Relaxed structures: Mn2GeS4

In Mn2GeS4, every Mn atom was replaced by Fe, Co, Cu or Zn. Each began in the structure of Mn2GeS4, and the atoms and the lattice relaxed within its symmetry.

Fe2GeS4 (I-42m), spin-polarized, relaxed in r2SCAN (our DFT code):
{"group": "I-42m", "cell": {"a": 5.285, "c": 10.445}, "sites": [["Fe", "4d", 0, 0.5, 0.25], ["Ge", "2a", 0, 0, 0], ["S", "8i", 0.2481, 0.2481, 0.8782]]}

Co2GeS4 (I-42m), spin-polarized, relaxed in r2SCAN0 (our DFT code) (doubtful: it relaxed to a cell whose proportions differ from the given one's by over 8%):
{"group": "I-42m", "cell": {"a": 5.473, "c": 9.947}, "sites": [["Co", "4d", 0, 0.5, 0.25], ["Ge", "2a", 0, 0, 0], ["S", "8i", 0.24, 0.24, 0.8798]]}

Co2GeS4 (I-42m), spin-polarized, relaxed in HSE06 (VASP) (doubtful: it relaxed to a cell whose proportions differ from the given one's by over 8%):
{"group": "I-42m", "cell": {"a": 5.452, "c": 10.014}, "sites": [["Co", "4d", 0, 0.5, 0.25], ["Ge", "2a", 0, 0, 0], ["S", "8i", 0.241, 0.241, 0.8788]]}

Cu2GeS4 (I-42m), relaxed in PBEsol (our DFT code):
{"group": "I-42m", "cell": {"a": 5.062, "c": 10.173}, "sites": [["Cu", "4d", 0, 0.5, 0.25], ["Ge", "2a", 0, 0, 0], ["S", "8i", 0.2369, 0.2369, 0.38]]}

Cu2GeS4 (I-42m), relaxed in r2SCAN (our DFT code):
{"group": "I-42m", "cell": {"a": 5.174, "c": 10.169}, "sites": [["Cu", "4d", 0, 0.5, 0.25], ["Ge", "2a", 0, 0, 0], ["S", "8i", 0.2456, 0.2456, 0.3784]]}

Zn2GeS4 (I-42m), relaxed in PBEsol (our DFT code):
{"group": "I-42m", "cell": {"a": 5.389, "c": 9.96}, "sites": [["Ge", "2a", 0, 0, 0], ["S", "8i", 0.2499, 0.2499, 0.8833], ["Zn", "4d", 0, 0.5, 0.25]]}

Zn2GeS4 (I-42m), relaxed in r2SCAN (our DFT code):
{"group": "I-42m", "cell": {"a": 5.456, "c": 9.989}, "sites": [["Ge", "2a", 0, 0, 0], ["S", "8i", 0.2445, 0.2445, 0.8821], ["Zn", "4d", 0, 0.5, 0.25]]}

Co2GeS4 (I-42m), held on the lattice of Mn2GeS4, spin-polarized, relaxed in PBEsol (our DFT code):
{"group": "I-42m", "cell": {"a": 5.262, "c": 10.393}, "sites": [["Co", "4d", 0, 0.5, 0.25], ["Ge", "2a", 0, 0, 0], ["S", "8i", 0.2452, 0.2452, 0.8633]]}

Co2GeS4 (I-42m), held on the lattice of Mn2GeS4, spin-polarized, relaxed in r2SCAN (our DFT code) (doubtful: it relaxed to a cell whose proportions differ from the given one's by over 8%):
{"group": "I-42m", "cell": {"a": 5.651, "c": 10.023}, "sites": [["Co", "4d", 0, 0.5, 0.25], ["Ge", "2a", 0, 0, 0], ["S", "8i", 0.2314, 0.2314, 0.8707]]}
